Relaxed structures from a DFT study of C on Se's site in GeSe (Pnma)

They can include metastable forms and reference structures, such as a clean host or a free molecule. Learned potentials proposed many of the starting structures, and made any amorphous part.

A periodic cell (CGe24Se23, charge -2), relaxed in r2SCAN+rVV10:
48
Lattice="0 -3.7969 -9.0978 0 -11.3908 0 -10.9665 0 -4.5489" pbc="T T T"
Ge -9.76 -14.253 -13.037
Se -9.268 -8.516 -11.471
Se -9.346 -12.336 -11.396
Se -9.256 -4.748 -11.425
Ge -6.793 -12.605 -10.79
Ge -6.779 -8.5 -10.844
Ge -6.71 -4.42 -10.761
Ge -1.425 -12.387 -9.463
Ge -1.293 -8.537 -9.547
Ge -1.454 -4.717 -9.472
C -7.04 -2.829 -9.499
Se -7.086 -10.44 -9.2
Se -7.084 -6.605 -9.177
Se -3.956 -12.312 -9.118
Se -3.982 -4.8 -9.083
Se -3.781 -8.558 -9.012
Ge -8.967 -2.846 -8.897
Ge -9.497 -10.433 -8.57
Ge -9.513 -6.626 -8.581
Ge -5.597 -2.846 -8.115
Ge -4.218 -10.509 -7.382
Ge -4.199 -6.641 -7.364
Se -9.084 -12.414 -7.032
Se -9.12 -4.652 -7.027
Se -9.221 -8.52 -6.857
Se -1.721 -10.481 -6.753
Se -1.698 -6.623 -6.738
Se -1.848 -2.851 -6.729
Ge -6.742 -4.727 -6.258
Ge -6.715 -12.273 -6.212
Ge -6.775 -8.521 -6.199
Ge -1.247 -12.429 -5.133
Ge -1.336 -8.55 -5.106
Ge -1.264 -4.647 -5.112
Se -7.065 -2.83 -4.595
Se -7.224 -10.39 -4.528
Se -7.092 -6.638 -4.509
Se -3.732 -12.375 -4.433
Se -3.762 -8.574 -4.4
Se -3.732 -4.778 -4.429
Ge -9.544 -2.81 -4.056
Ge -9.559 -6.675 -4.012
Ge -4.087 -10.518 -2.77
Ge -4.037 -6.668 -2.687
Ge -4.069 -2.888 -2.735
Se -1.636 -10.463 -2.091
Se -1.544 -6.675 -2.102
Se -1.59 -2.84 -2.115

A periodic cell (CGe24Se23), relaxed in r2SCAN+rVV10:
48
Lattice="0 -3.7969 -9.0978 0 -11.3908 0 -10.9665 0 -4.5489" pbc="T T T"
Ge -9.743 -14.252 -13.117
Ge -9.685 -6.644 -13.11
Se -9.406 -12.319 -11.479
Se -9.31 -4.752 -11.466
Se -9.311 -8.546 -11.433
Ge -6.805 -8.493 -10.868
Ge -6.944 -12.546 -10.805
Ge -6.854 -4.415 -10.768
C -7.429 -2.798 -9.751
Ge -1.352 -12.344 -9.647
Ge -1.374 -8.547 -9.646
Se -7.117 -10.461 -9.21
Se -7.101 -6.562 -9.206
Se -3.817 -12.378 -9.04
Se -3.836 -8.58 -9.026
Se -3.814 -4.771 -9.034
Ge -9.545 -10.41 -8.708
Ge -9.538 -6.648 -8.722
Ge -8.72 -2.826 -8.453
Ge -4.177 -10.489 -7.359
Ge -4.165 -6.683 -7.355
Ge -4.162 -2.883 -7.366
Se -9.214 -12.383 -7.019
Se -9.295 -8.518 -6.983
Se -9.228 -4.688 -7.026
Se -1.721 -10.452 -6.7
Se -1.701 -6.648 -6.707
Se -1.726 -2.85 -6.704
Ge -6.84 -8.512 -6.299
Ge -6.719 -12.292 -6.173
Ge -6.732 -4.726 -6.216
Ge -1.429 -12.333 -5.001
Ge -1.417 -8.541 -5.019
Ge -1.396 -4.748 -5.014
Se -7.25 -10.387 -4.588
Se -7.159 -6.639 -4.58
Se -7.2 -2.837 -4.567
Se -3.91 -12.365 -4.469
Se -3.887 -8.579 -4.482
Se -3.875 -4.777 -4.494
Ge -9.655 -6.631 -4.058
Ge -4.221 -10.473 -2.767
Ge -4.224 -6.691 -2.802
Ge -4.221 -2.897 -2.783
Se -1.697 -10.464 -2.213
Se -1.719 -6.653 -2.222
Se -1.72 -2.867 -2.232
Ge -1.349 -0.975 -0.561

A periodic cell (CGe24Se23, charge -1, atomic moments summing to 0.7 μB), relaxed in r2SCAN+rVV10:
48
Lattice="0 -3.7969 -9.0978 0 -11.3908 0 -10.9665 0 -4.5489" pbc="T T T"
Ge -10.237 -14.238 -12.734
Se -9.273 -8.508 -11.48
Se -9.279 -4.757 -11.35
Se -9.33 -12.306 -11.314
Ge -6.771 -8.475 -10.908
Ge -6.795 -12.594 -10.808
Ge -6.727 -4.392 -10.809
Ge -1.411 -12.39 -9.54
Ge -1.289 -8.56 -9.54
Ge -1.451 -4.728 -9.529
C -7.011 -2.814 -9.521
Se -7.053 -10.426 -9.26
Se -7.045 -6.565 -9.239
Se -3.959 -12.354 -9.124
Se -3.976 -4.793 -9.094
Se -3.78 -8.575 -9.019
Ge -8.943 -2.824 -8.87
Ge -9.465 -10.415 -8.597
Ge -9.469 -6.634 -8.613
Ge -5.57 -2.842 -8.131
Ge -4.243 -10.533 -7.399
Ge -4.216 -6.652 -7.378
Se -9.029 -12.397 -7.07
Se -9.079 -4.649 -7.059
Se -9.157 -8.512 -6.892
Se -1.734 -10.486 -6.768
Se -1.701 -6.631 -6.763
Se -1.603 -2.86 -6.729
Ge -6.678 -12.235 -6.15
Ge -6.718 -4.713 -6.222
Ge -6.716 -8.56 -6.131
Ge -1.213 -12.354 -5.082
Ge -1.316 -8.551 -5.134
Ge -1.231 -4.73 -5.073
Se -7.092 -2.81 -4.575
Se -3.702 -12.425 -4.495
Se -7.323 -10.411 -4.548
Se -3.753 -8.58 -4.451
Se -7.104 -6.641 -4.489
Se -3.727 -4.768 -4.473
Ge -9.571 -6.681 -3.995
Ge -9.58 -2.778 -4.032
Ge -4.095 -10.539 -2.844
Ge -4.062 -6.675 -2.754
Ge -4.077 -2.903 -2.765
Se -1.641 -10.473 -2.15
Se -1.568 -6.691 -2.12
Se -1.601 -2.862 -2.124

A periodic cell (CGe24Se23), relaxed in r2SCAN+rVV10:
48
Lattice="0 -3.7969 -9.0978 0 -11.3908 0 -10.9665 0 -4.5489" pbc="T T T"
Ge -9.608 -6.564 -13.074
Ge -9.586 -10.482 -13.038
Ge -10.345 -14.24 -12.641
Se -9.279 -8.509 -11.44
Se -9.295 -12.33 -11.267
Se -9.272 -4.744 -11.305
Ge -6.764 -8.458 -10.933
Ge -6.769 -12.581 -10.772
Ge -6.724 -4.377 -10.799
Ge -1.389 -12.398 -9.494
Ge -1.305 -8.575 -9.466
Ge -1.446 -4.732 -9.479
C -6.977 -2.808 -9.497
Se -7.032 -10.42 -9.271
Se -7.032 -6.534 -9.258
Se -3.968 -12.395 -9.083
Se -3.999 -4.796 -9.073
Se -3.815 -8.596 -8.991
Ge -8.905 -2.806 -8.8
Ge -9.43 -10.415 -8.566
Ge -9.438 -6.629 -8.579
Ge -5.543 -2.866 -8.105
Ge -4.294 -10.556 -7.383
Ge -4.279 -6.67 -7.363
Se -8.953 -12.381 -7.038
Se -9.032 -4.645 -7.034
Se -9.07 -8.514 -6.881
Se -1.792 -10.487 -6.722
Se -1.76 -6.64 -6.729
Se -1.614 -2.87 -6.667
Ge -6.68 -4.707 -6.153
Ge -6.597 -12.252 -6.085
Ge -6.63 -8.563 -6.058
Ge -1.336 -8.552 -5.11
Ge -1.237 -12.334 -5.027
Ge -1.242 -4.769 -5.024
Se -7.259 -10.431 -4.521
Se -7.099 -2.81 -4.519
Se -3.708 -12.429 -4.437
Se -3.753 -8.585 -4.39
Se -7.107 -6.647 -4.439
Se -3.726 -4.769 -4.434
Ge -4.079 -10.541 -2.78
Ge -4.062 -6.674 -2.712
Ge -4.076 -2.916 -2.718
Se -1.625 -10.475 -2.103
Se -1.572 -6.696 -2.064
Se -1.611 -2.871 -2.056

A periodic cell (CGe24Se23), relaxed in r2SCAN+rVV10:
48
Lattice="0 -3.7969 -9.0978 0 -11.3908 0 -10.9665 0 -4.5489" pbc="T T T"
Ge -9.448 -6.449 -12.943
Ge -9.636 -14.354 -12.8
Se -9.207 -8.537 -11.583
Se -9.42 -12.271 -11.406
Ge -6.357 -3.582 -11.083
Se -8.907 -4.616 -10.957
Ge -6.773 -8.54 -10.773
Ge -7.512 -12.89 -9.947
Ge -1.38 -8.708 -9.586
Ge -1.439 -4.926 -9.56
Ge -1.411 -12.476 -9.522
Se -7.104 -10.57 -9.185
Se -3.85 -8.771 -9.088
Se -3.928 -4.918 -9.083
Se -3.886 -12.556 -8.987
Se -7.16 -6.862 -8.908
Ge -10.096 -3.269 -8.803
Ge -9.588 -10.391 -8.55
Ge -9.629 -6.925 -8.46
C -8.404 -2.232 -8.308
Ge -4.145 -6.879 -7.426
Ge -4.126 -10.627 -7.302
Ge -7.261 -3.728 -7.318
Ge -4.14 -3.074 -7.329
Se -9.154 -12.345 -7.009
Se -1.588 -10.621 -6.887
Se -1.633 -6.781 -6.899
Se -9.511 -4.89 -6.937
Se -1.609 -3.052 -6.78
Se -9.312 -8.735 -6.651
Ge -6.759 -8.225 -6.553
Ge -6.736 -12.027 -6.044
Ge -1.134 -8.686 -5.267
Ge -1.149 -12.51 -5.164
Ge -1.345 -4.961 -5.106
Se -6.978 -6.455 -4.848
Se -7.124 -2.803 -4.85
Se -3.627 -8.672 -4.641
Se -3.679 -12.5 -4.548
Se -3.803 -4.9 -4.514
Se -7.14 -10.3 -4.278
Ge -9.322 -6.637 -4.3
Ge -3.914 -10.532 -3.01
Ge -4.149 -6.854 -2.904
Ge -4.162 -2.994 -2.85
Se -1.603 -10.596 -2.159
Se -1.71 -2.994 -2.186
Se -1.704 -6.829 -2.147

A periodic cell (CGe48Se47, charge -1, atomic moments summing to 0.7 μB), relaxed in r2SCAN+rVV10:
96
Lattice="-10.9665 0 9.0978 10.9665 0 9.0978 0 11.3908 9.0978" pbc="T T T"
Se -1.604 0.935 2.334
Ge -1.327 2.844 4.032
C 3.896 0.946 4.193
Ge 1.917 0.937 4.793
Ge 1.375 4.715 5.082
Ge 5.401 0.943 5.506
Ge -4.108 0.933 6.313
Se 1.744 2.756 6.671
Se 1.608 6.63 6.796
Se -1.608 0.936 6.884
Se -1.617 4.732 6.873
Ge 4.149 2.826 7.4
Ge -1.374 6.688 8.532
Ge -1.392 2.838 8.591
Se -7.174 0.943 9.074
Se 3.862 0.951 9.095
Se -3.895 2.849 9.137
Se 7.129 2.812 9.13
Se 3.884 4.751 9.078
Se -3.862 6.664 9.119
Ge 1.346 0.947 9.641
Ge 1.373 4.735 9.632
Ge -9.715 0.935 9.701
Ge 1.359 8.551 9.656
Ge -4.194 0.939 10.814
Ge 6.863 0.934 10.832
Ge 6.838 4.687 10.828
Ge -4.168 4.765 10.842
Ge -4.127 8.575 10.82
Se 1.615 2.845 11.344
Se 1.632 6.632 11.34
Se -1.689 0.944 11.419
Se -9.358 2.827 11.369
Se -1.659 4.724 11.432
Se -1.631 8.524 11.425
Se 1.612 10.441 11.377
Ge 4.125 2.84 11.948
Ge -6.832 6.593 11.916
Ge 4.142 6.685 11.922
Ge -6.83 2.579 12.029
Ge 4.143 10.703 12.026
Ge -1.383 6.627 13.127
Ge -1.334 10.42 13.129
Ge -1.501 2.793 13.168
Se 3.81 0.946 13.642
Se -4.048 2.871 13.6
Se -7.124 4.691 13.606
Se 3.857 4.757 13.628
Se -7.112 8.519 13.622
Se 3.858 8.589 13.609
Se 7.116 2.832 13.706
Se -3.89 6.631 13.704
Se 7.081 6.631 13.703
Se -3.855 10.425 13.702
Ge 1.273 0.944 14.241
Ge 1.356 4.75 14.201
Ge 1.39 8.563 14.194
Ge -4.185 4.698 15.377
Ge 6.843 4.728 15.406
Ge -4.131 8.531 15.403
Ge 6.781 8.575 15.364
Se 1.762 10.522 15.783
Se -1.744 0.945 15.911
Se 1.614 2.851 15.912
Se -1.669 4.705 15.915
Se 1.625 6.646 15.907
Se 9.299 8.575 15.902
Se -1.624 8.532 15.979
Ge 4.122 2.828 16.484
Ge 4.133 6.623 16.465
Ge -6.851 6.655 16.454
Ge -6.847 10.452 16.477
Ge 4.171 10.456 16.513
Ge -1.319 2.749 17.562
Ge -1.382 6.59 17.645
Ge 9.665 10.532 17.553
Ge -1.388 10.429 17.689
Se 3.864 4.734 18.175
Se -3.871 6.606 18.231
Se -7.107 8.543 18.164
Se 3.896 8.525 18.188
Se -3.891 10.417 18.24
Se 7.14 10.454 18.225
Ge 1.357 4.719 18.747
Ge 1.379 8.544 18.721
Ge -4.171 8.507 19.954
Se 1.626 6.646 20.427
Se 1.616 10.438 20.437
Se -1.628 4.735 20.528
Se -1.661 8.55 20.54
Ge 4.123 10.443 21.044
Ge -1.377 6.644 22.226
Ge -1.495 10.488 22.267
Se -4.044 10.406 22.693
Ge 1.351 8.527 23.288
Se 1.611 10.424 25.004

A periodic cell (CGe48Se47, charge -2), relaxed in r2SCAN+rVV10:
96
Lattice="-10.9665 0 9.0978 10.9665 0 9.0978 0 11.3908 9.0978" pbc="T T T"
Se -1.651 0.949 2.274
Ge -1.332 2.833 3.974
C 3.873 0.957 4.182
Ge 1.923 0.956 4.771
Ge 1.385 4.732 5.058
Ge 5.362 0.954 5.538
Ge -4.121 0.947 6.289
Se 1.703 2.779 6.66
Se 1.601 6.653 6.773
Se -1.63 0.944 6.875
Se -1.638 4.732 6.868
Ge 4.119 2.872 7.356
Ge -1.392 6.686 8.526
Ge -1.39 2.842 8.578
Se -7.163 0.959 9.047
Se 3.856 0.959 9.041
Se 7.109 2.825 9.07
Se 3.866 4.794 9.067
Se -3.872 6.66 9.113
Se -3.887 2.851 9.16
Ge -9.696 0.959 9.646
Ge 1.353 0.962 9.604
Ge 1.367 4.766 9.612
Ge 1.352 8.584 9.62
Ge -4.169 0.947 10.846
Ge 6.816 0.947 10.766
Ge 6.812 4.697 10.778
Ge -4.149 8.587 10.78
Ge -4.151 4.756 10.874
Se -9.373 2.839 11.334
Se 1.612 2.861 11.31
Se 1.612 6.669 11.315
Se 1.593 10.467 11.331
Se -1.676 0.947 11.442
Se -1.643 4.75 11.417
Se -1.648 8.56 11.385
Ge 4.108 2.861 11.912
Ge -6.852 6.604 11.901
Ge 4.115 6.712 11.909
Ge -6.824 2.569 12.006
Ge -1.386 6.664 13.093
Ge -1.334 10.453 13.073
Ge -1.522 2.818 13.175
Se 3.798 0.963 13.606
Se -4.036 2.93 13.551
Se -7.118 4.715 13.603
Se 3.838 4.77 13.597
Se -7.133 8.544 13.592
Se 3.841 8.595 13.604
Se 7.114 2.83 13.68
Se 7.077 6.605 13.674
Se -3.887 6.683 13.676
Se -3.851 10.456 13.678
Ge 1.257 0.963 14.221
Ge 1.338 4.77 14.176
Ge 1.379 8.583 14.17
Ge -4.196 4.727 15.331
Ge 6.77 8.563 15.325
Ge 6.832 4.72 15.375
Ge -4.132 8.566 15.376
Se 1.704 10.531 15.773
Se -1.738 0.956 15.873
Se 1.611 2.871 15.884
Se -1.676 4.726 15.885
Se 1.602 6.66 15.882
Se 9.29 8.56 15.879
Se -1.636 8.553 15.973
Ge 4.107 6.643 16.441
Ge -6.863 6.673 16.432
Ge 4.117 2.848 16.453
Ge 4.123 10.435 16.459
Ge -6.852 10.464 16.45
Ge -1.333 2.761 17.526
Ge 9.629 10.53 17.517
Ge -1.396 6.598 17.631
Ge -1.391 10.443 17.682
Se 3.852 4.745 18.144
Se -7.12 8.564 18.139
Se -3.876 6.63 18.215
Se 3.863 8.515 18.181
Se 7.102 10.461 18.168
Se -3.888 10.435 18.259
Ge 1.358 4.726 18.721
Ge 1.362 8.547 18.714
Ge -4.156 8.531 19.977
Se 1.609 6.643 20.415
Se 1.612 10.457 20.41
Se -1.653 4.725 20.482
Se -1.647 8.533 20.52
Ge 4.108 10.461 21.011
Ge -6.827 10.741 21.103
Ge -1.388 6.617 22.192
Ge -1.521 10.466 22.275
Se -4.036 10.364 22.647
Ge 1.333 8.547 23.267
Se 1.609 10.443 24.979

A periodic cell (CGe48Se47), relaxed in r2SCAN+rVV10:
96
Lattice="-10.9665 0 9.0978 10.9665 0 9.0978 0 11.3908 9.0978" pbc="T T T"
Se -1.582 0.933 2.298
C 3.631 0.949 4.017
Ge -1.292 2.822 4.016
Ge 2.256 0.949 5.24
Ge -4.058 0.933 6.302
Se 1.76 2.795 6.706
Se 1.677 6.607 6.763
Se -1.561 0.93 6.867
Se -1.555 4.715 6.867
Ge 4.302 2.854 7.436
Ge -1.336 2.819 8.578
Ge -1.297 6.622 8.563
Se -7.069 0.945 9.049
Se 3.926 0.942 9.105
Se -3.827 2.829 9.141
Se 7.164 2.83 9.139
Se 3.922 4.751 9.081
Se -3.799 6.625 9.134
Ge -9.57 0.953 9.612
Ge 1.414 8.554 9.604
Ge 1.408 0.946 9.674
Ge 1.419 4.743 9.668
Ge 6.889 0.927 10.841
Ge -4.089 4.726 10.842
Ge 6.903 4.735 10.842
Ge -4.064 8.517 10.837
Ge -4.116 0.932 10.853
Se -9.267 2.856 11.289
Se 1.703 6.66 11.331
Se 1.7 10.438 11.287
Se -1.585 0.931 11.417
Se 1.695 2.848 11.365
Se -1.577 4.726 11.415
Se -1.563 8.535 11.412
Ge 4.202 2.854 11.927
Ge -6.76 6.579 11.919
Ge 4.211 6.705 11.92
Ge -6.814 2.569 12.033
Ge 4.152 10.723 12.031
Ge -1.313 2.825 13.114
Ge -1.296 6.625 13.11
Ge -1.297 10.432 13.113
Se 3.929 0.944 13.621
Se -7.029 4.685 13.617
Se 3.928 4.768 13.612
Se -7.046 8.511 13.61
Se 3.944 8.601 13.617
Se -3.821 2.82 13.693
Se 7.177 2.827 13.688
Se -3.795 6.627 13.688
Se 7.174 6.633 13.687
Se -3.792 10.424 13.692
Ge -9.497 4.751 14.1
Ge 1.475 8.533 14.091
Ge 1.423 0.948 14.169
Ge 1.424 4.756 14.164
Ge -4.048 0.933 15.402
Ge -4.066 4.732 15.391
Ge 6.913 4.725 15.388
Ge -4.056 8.527 15.395
Ge 6.9 8.525 15.387
Se 1.752 10.491 15.799
Se 1.692 2.854 15.864
Se 1.675 6.676 15.854
Se -1.558 0.932 15.96
Se -1.569 4.735 15.96
Se -1.557 8.546 15.968
Se 9.398 8.523 15.957
Ge -6.793 6.639 16.432
Ge 4.173 6.643 16.423
Ge 4.19 2.848 16.452
Ge -6.78 10.436 16.451
Ge 4.295 10.432 16.525
Ge -1.294 2.836 17.657
Ge -1.298 6.636 17.664
Ge -1.333 10.439 17.681
Ge 9.672 10.42 17.657
Se 3.905 4.755 18.133
Se -7.06 8.528 18.136
Se -3.799 6.636 18.242
Se 3.921 8.529 18.165
Se -3.823 10.426 18.242
Se 7.162 10.421 18.23
Ge 1.413 4.734 18.696
Ge 1.421 8.539 18.759
Ge -4.086 8.531 19.95
Se 1.699 6.625 20.424
Se -1.562 4.718 20.509
Se -1.573 8.534 20.515
Se 1.692 10.431 20.459
Ge 4.199 10.426 21.025
Ge -1.294 6.629 22.206
Ge -1.309 10.432 22.216
Se -3.817 10.44 22.79
Ge 1.42 8.527 23.27
Se 1.689 10.435 24.965

A periodic cell (CGe24Se23), relaxed in r2SCAN+rVV10:
48
Lattice="0 -3.7969 -9.0978 0 -11.3908 0 -10.9665 0 -4.5489" pbc="T T T"
Ge -9.627 -14.26 -13.053
Se -9.293 -8.491 -11.554
Se -9.366 -4.738 -11.39
Se -9.322 -12.413 -11.31
Ge -6.754 -11.966 -11.293
Ge -6.793 -8.37 -10.999
Ge -7.151 -4.325 -10.056
Ge -1.369 -12.39 -9.598
Ge -1.329 -8.54 -9.615
Ge -1.351 -4.763 -9.619
Se -7.099 -10.315 -9.381
Se -7.13 -6.68 -9.176
Se -3.87 -12.407 -9.057
Se -3.786 -8.589 -9.055
Se -3.831 -4.795 -9.031
Ge -9.567 -10.332 -8.661
Ge -9.605 -6.796 -8.657
Ge -9.648 -2.664 -8.593
C -7.933 -3.675 -8.272
Ge -4.163 -10.49 -7.388
Ge -4.116 -2.902 -7.382
Ge -4.15 -6.71 -7.339
Se -9.202 -4.82 -7.108
Se -9.341 -12.163 -6.94
Se -9.258 -8.525 -6.868
Se -1.673 -10.481 -6.795
Se -1.654 -6.692 -6.782
Ge -6.624 -4.227 -6.799
Se -1.669 -2.876 -6.738
Ge -6.88 -12.196 -6.347
Ge -6.77 -8.501 -6.148
Ge -1.351 -12.344 -5.066
Ge -1.294 -8.583 -5.115
Ge -1.251 -4.79 -5.1
Se -7.155 -2.743 -4.77
Se -7.139 -10.446 -4.561
Se -3.82 -12.388 -4.53
Se -3.759 -8.607 -4.489
Se -3.754 -4.811 -4.497
Se -7.064 -6.705 -4.362
Ge -9.604 -2.79 -4.107
Ge -9.576 -6.718 -3.974
Ge -4.165 -2.912 -2.857
Ge -4.169 -10.511 -2.803
Ge -4.072 -6.709 -2.843
Se -1.679 -10.471 -2.202
Se -1.627 -6.681 -2.184
Se -1.694 -2.864 -2.201

A periodic cell (CGe24Se23), relaxed in r2SCAN+rVV10:
48
Lattice="0 -3.7969 -9.0978 0 -11.3908 0 -10.9665 0 -4.5489" pbc="T T T"
Ge -9.661 -14.239 -13.013
Se -9.076 -8.542 -11.504
Se -9.137 -4.798 -11.487
Se -9.092 -12.418 -11.339
Ge -6.642 -8.536 -10.72
Ge -6.828 -4.438 -10.439
Ge -6.743 -12.766 -10.258
Ge -1.36 -12.382 -9.598
Ge -1.403 -8.611 -9.596
Ge -1.35 -4.803 -9.63
Se -7.188 -10.454 -9.054
C -7.49 -2.969 -9.103
Se -7.174 -6.596 -9.03
Se -3.798 -4.825 -8.963
Se -3.828 -12.44 -8.932
Se -3.842 -8.635 -8.939
Ge -9.688 -10.368 -8.688
Ge -9.674 -6.652 -8.688
Ge -9.445 -2.804 -8.728
Ge -7.022 -3.951 -7.285
Ge -4.085 -2.958 -7.274
Ge -4.142 -10.548 -7.235
Ge -4.121 -6.737 -7.25
Se -9.382 -4.702 -7.051
Se -9.472 -12.297 -7.039
Se -9.409 -8.491 -6.95
Se -1.659 -10.483 -6.683
Se -1.64 -6.71 -6.696
Se -1.636 -2.897 -6.672
Ge -6.999 -12.075 -6.45
Ge -6.917 -8.376 -6.361
Ge -1.374 -12.36 -4.981
Ge -1.404 -8.588 -4.979
Ge -1.336 -4.808 -4.998
Se -7.169 -2.743 -5.001
Se -7.114 -6.494 -4.803
Se -7.266 -10.333 -4.707
Se -3.868 -12.413 -4.493
Se -3.903 -8.625 -4.484
Se -3.835 -4.816 -4.5
Ge -9.532 -2.897 -4.089
Ge -9.414 -6.736 -3.997
Ge -4.254 -10.525 -2.784
Ge -4.31 -6.711 -2.845
Ge -4.256 -2.93 -2.842
Se -1.756 -10.483 -2.161
Se -1.811 -6.706 -2.163
Se -1.795 -2.921 -2.174

A periodic cell (CGe24Se23), relaxed in HSE06:
48
Lattice="0 -3.7969 -9.0978 0 -11.3908 0 -10.9665 0 -4.5489" pbc="T T T"
Ge -9.729 -14.24 -13.109
Ge -9.667 -6.644 -13.105
Se -9.401 -12.311 -11.481
Se -9.305 -4.75 -11.474
Se -9.302 -8.54 -11.422
Ge -6.95 -12.548 -10.783
Ge -6.816 -8.494 -10.846
Ge -6.869 -4.409 -10.75
Ge -1.36 -12.348 -9.651
Ge -1.382 -8.553 -9.652
Ge -1.366 -4.777 -9.661
C -7.446 -2.796 -9.73
Se -7.13 -10.454 -9.197
Se -7.119 -6.566 -9.193
Se -3.819 -12.378 -9.05
Se -3.834 -8.578 -9.029
Se -3.823 -4.778 -9.043
Ge -9.558 -10.389 -8.709
Ge -9.552 -6.657 -8.714
Ge -8.687 -2.818 -8.417
Ge -4.166 -10.49 -7.368
Ge -4.157 -6.685 -7.357
Ge -4.144 -2.885 -7.374
Se -9.213 -12.361 -7.015
Se -9.302 -8.517 -6.962
Se -9.224 -4.681 -7.023
Se -1.716 -10.453 -6.72
Se -1.697 -6.662 -6.725
Se -1.715 -2.861 -6.724
Ge -6.851 -8.507 -6.301
Ge -6.728 -12.285 -6.167
Ge -6.734 -4.724 -6.211
Ge -1.438 -12.339 -5.03
Ge -1.414 -8.549 -5.033
Ge -1.411 -4.762 -5.038
Se -7.245 -10.385 -4.584
Se -7.151 -6.631 -4.585
Se -7.189 -2.835 -4.568
Se -3.909 -12.366 -4.473
Se -3.876 -8.584 -4.487
Se -3.877 -4.786 -4.494
Ge -9.641 -6.625 -4.046
Ge -4.205 -10.475 -2.779
Ge -4.21 -6.699 -2.807
Ge -4.216 -2.899 -2.795
Se -1.701 -10.466 -2.214
Se -1.721 -6.659 -2.225
Se -1.735 -2.871 -2.23

A periodic cell (CGe24Se23, charge -1, net moment 1 μB), relaxed in HSE06:
48
Lattice="0 -3.7969 -9.0978 0 -11.3908 0 -10.9665 0 -4.5489" pbc="T T T"
Ge -9.573 -10.486 -13.065
Ge -10.229 -14.243 -12.7
Se -9.262 -8.512 -11.459
Se -9.318 -12.313 -11.295
Se -9.275 -4.762 -11.325
Ge -6.763 -8.474 -10.908
Ge -6.772 -12.576 -10.814
Ge -6.721 -4.401 -10.817
C -6.987 -2.809 -9.552
Ge -1.449 -12.395 -9.53
Ge -1.308 -8.562 -9.544
Ge -1.509 -4.73 -9.519
Se -7.04 -10.422 -9.262
Se -7.04 -6.555 -9.248
Se -3.996 -12.345 -9.14
Se -4.018 -4.801 -9.122
Se -3.79 -8.58 -9.029
Ge -8.906 -2.813 -8.886
Ge -9.443 -10.413 -8.594
Ge -9.452 -6.627 -8.607
Ge -5.567 -2.835 -8.146
Ge -4.232 -10.524 -7.405
Ge -4.217 -6.652 -7.395
Se -8.992 -12.398 -7.082
Se -9.062 -4.63 -7.074
Se -9.138 -8.506 -6.893
Se -1.732 -10.486 -6.787
Se -1.711 -6.624 -6.787
Se -1.567 -2.859 -6.718
Ge -6.725 -4.721 -6.194
Ge -6.672 -12.233 -6.132
Ge -6.718 -8.562 -6.115
Ge -1.325 -8.548 -5.156
Ge -1.205 -12.343 -5.082
Ge -1.228 -4.742 -5.081
Se -7.098 -2.808 -4.564
Se -3.69 -12.422 -4.494
Se -7.322 -10.418 -4.538
Se -3.751 -8.581 -4.463
Se -7.112 -6.639 -4.478
Se -3.716 -4.784 -4.47
Ge -9.577 -2.781 -4.007
Ge -4.101 -10.538 -2.863
Ge -4.071 -6.688 -2.761
Ge -4.089 -2.907 -2.777
Se -1.672 -10.471 -2.136
Se -1.588 -6.705 -2.11
Se -1.635 -2.856 -2.116

A periodic cell (CGe24Se23, charge -2), relaxed in HSE06:
48
Lattice="0 -3.7969 -9.0978 0 -11.3908 0 -10.9665 0 -4.5489" pbc="T T T"
Ge -9.744 -14.244 -13.01
Se -9.253 -8.517 -11.455
Se -9.339 -12.333 -11.378
Se -9.242 -4.746 -11.411
Ge -6.785 -12.591 -10.781
Ge -6.774 -8.499 -10.829
Ge -6.707 -4.428 -10.757
Ge -1.301 -8.537 -9.558
Ge -1.446 -12.387 -9.458
Ge -1.501 -4.73 -9.471
C -7.025 -2.827 -9.512
Se -7.076 -10.44 -9.186
Se -7.081 -6.596 -9.172
Se -3.976 -12.301 -9.136
Se -4.013 -4.818 -9.108
Se -3.779 -8.56 -9.03
Ge -8.942 -2.84 -8.911
Ge -9.483 -10.435 -8.56
Ge -9.506 -6.625 -8.575
Ge -5.588 -2.838 -8.126
Ge -4.199 -10.497 -7.394
Ge -4.191 -6.648 -7.377
Se -9.066 -12.421 -7.031
Se -9.11 -4.639 -7.038
Se -1.715 -10.479 -6.771
Se -9.216 -8.519 -6.849
Se -1.701 -6.62 -6.759
Se -1.84 -2.851 -6.737
Ge -6.721 -12.263 -6.196
Ge -6.783 -8.511 -6.188
Ge -6.756 -4.736 -6.236
Ge -1.248 -12.431 -5.143
Ge -1.339 -8.547 -5.124
Ge -1.272 -4.648 -5.125
Se -7.07 -2.826 -4.593
Se -7.228 -10.392 -4.523
Se -7.101 -6.629 -4.504
Se -3.725 -12.379 -4.429
Se -3.757 -8.575 -4.409
Se -3.727 -4.795 -4.419
Ge -9.558 -6.68 -3.991
Ge -9.535 -2.808 -4.04
Ge -4.086 -10.519 -2.784
Ge -4.033 -6.68 -2.691
Ge -4.082 -2.895 -2.744
Se -1.657 -10.463 -2.077
Se -1.552 -6.688 -2.099
Se -1.621 -2.837 -2.122
